Relaxed structures: GdCu

The outermost plane of Cu on both faces of a (110) film of GdCu was replaced by Mg, Ag or In. The film has 10 atoms in its cell. They relaxed, at the in-plane lattice that an earlier step gave it.

A (110) film of GdCu, about 12 Å thick, spin-polarized, relaxed in PBEsol:
10
Lattice="3.4454 0 0 0 4.8725 0 0 0 22.7451" pbc="T T F"
Gd 0 2.436 6.439
Cu 1.723 0 6.789
Cu 1.723 2.436 8.763
Gd 0 0 8.997
Cu 1.723 0 11.373
Gd 0 2.436 11.373
Gd 0 0 13.748
Cu 1.723 2.436 13.982
Cu 1.723 0 15.956
Gd 0 2.436 16.307

A (110) film of GdCu, about 12 Å thick, spin-polarized, relaxed in r2SCAN:
10
Lattice="3.4454 0 0 0 4.8725 0 0 0 22.7451" pbc="T T F"
Gd 0 2.436 6.25
Cu 1.723 0 6.695
Cu 1.723 2.436 8.57
Gd 0 0 8.913
Cu 1.723 0 11.373
Gd 0 2.436 11.373
Gd 0 0 13.832
Cu 1.723 2.436 14.175
Cu 1.723 0 16.05
Gd 0 2.436 16.495

A (110) film of GdCu, about 12 Å thick, with Mg for the outermost Cu, spin-polarized, relaxed in PBEsol:
10
Lattice="3.4454 0 0 0 4.8725 0 0 0 22.8682" pbc="T T F"
Mg 1.723 0 5.446
Gd 0 2.436 6.735
Gd 0 0 9.009
Cu 1.723 2.436 9.042
Cu 1.723 0 11.434
Gd 0 2.436 11.434
Cu 1.723 2.436 13.826
Gd 0 0 13.859
Gd 0 2.436 16.133
Mg 1.723 0 17.422

A (110) film of GdCu, about 12 Å thick, with Mg for the outermost Cu, spin-polarized, relaxed in r2SCAN:
10
Lattice="3.4454 0 0 0 4.8725 0 0 0 22.8682" pbc="T T F"
Mg 1.723 0 5.235
Gd 0 2.436 6.59
Gd 0 0 8.949
Cu 1.723 2.436 8.977
Cu 1.723 0 11.434
Gd 0 2.436 11.434
Gd 0 0 13.919
Cu 1.723 2.436 13.891
Gd 0 2.436 16.278
Mg 1.723 0 17.634

A (110) film of GdCu, about 12 Å thick, with Ag for the outermost Cu, spin-polarized, relaxed in PBEsol:
10
Lattice="3.4454 0 0 0 4.8725 0 0 0 22.8682" pbc="T T F"
Gd 0 2.436 6.402
Ag 1.723 0 6.677
Cu 1.723 2.436 8.779
Gd 0 0 9.096
Cu 1.723 0 11.434
Gd 0 2.436 11.434
Gd 0 0 13.772
Cu 1.723 2.436 14.089
Ag 1.723 0 16.191
Gd 0 2.436 16.466

A (110) film of GdCu, about 12 Å thick, with Ag for the outermost Cu, spin-polarized, relaxed in r2SCAN:
10
Lattice="3.4454 0 0 0 4.8725 0 0 0 22.8682" pbc="T T F"
Gd 0 2.436 6.176
Ag 1.723 0 6.554
Cu 1.723 2.436 8.58
Gd 0 0 9.017
Cu 1.723 0 11.434
Gd 0 2.436 11.434
Gd 0 0 13.852
Cu 1.723 2.436 14.288
Ag 1.723 0 16.314
Gd 0 2.436 16.692

A (110) film of GdCu, about 12 Å thick, with In for the outermost Cu, spin-polarized, relaxed in PBEsol:
10
Lattice="3.4454 0 0 0 4.8725 0 0 0 22.8682" pbc="T T F"
Gd 0 2.436 6.222
In 1.723 0 6.473
Cu 1.723 2.436 8.616
Gd 0 0 9.124
Cu 1.723 0 11.434
Gd 0 2.436 11.434
Gd 0 0 13.744
Cu 1.723 2.436 14.252
In 1.723 0 16.395
Gd 0 2.436 16.646

A (110) film of GdCu, about 12 Å thick, with In for the outermost Cu, spin-polarized, relaxed in r2SCAN:
10
Lattice="3.4454 0 0 0 4.8725 0 0 0 22.8682" pbc="T T F"
Gd 0 2.436 5.878
In 1.723 0 6.408
Cu 1.723 2.436 8.346
Gd 0 0 9.032
Cu 1.723 0 11.434
Gd 0 2.436 11.434
Gd 0 0 13.836
Cu 1.723 2.436 14.522
In 1.723 0 16.46
Gd 0 2.436 16.99
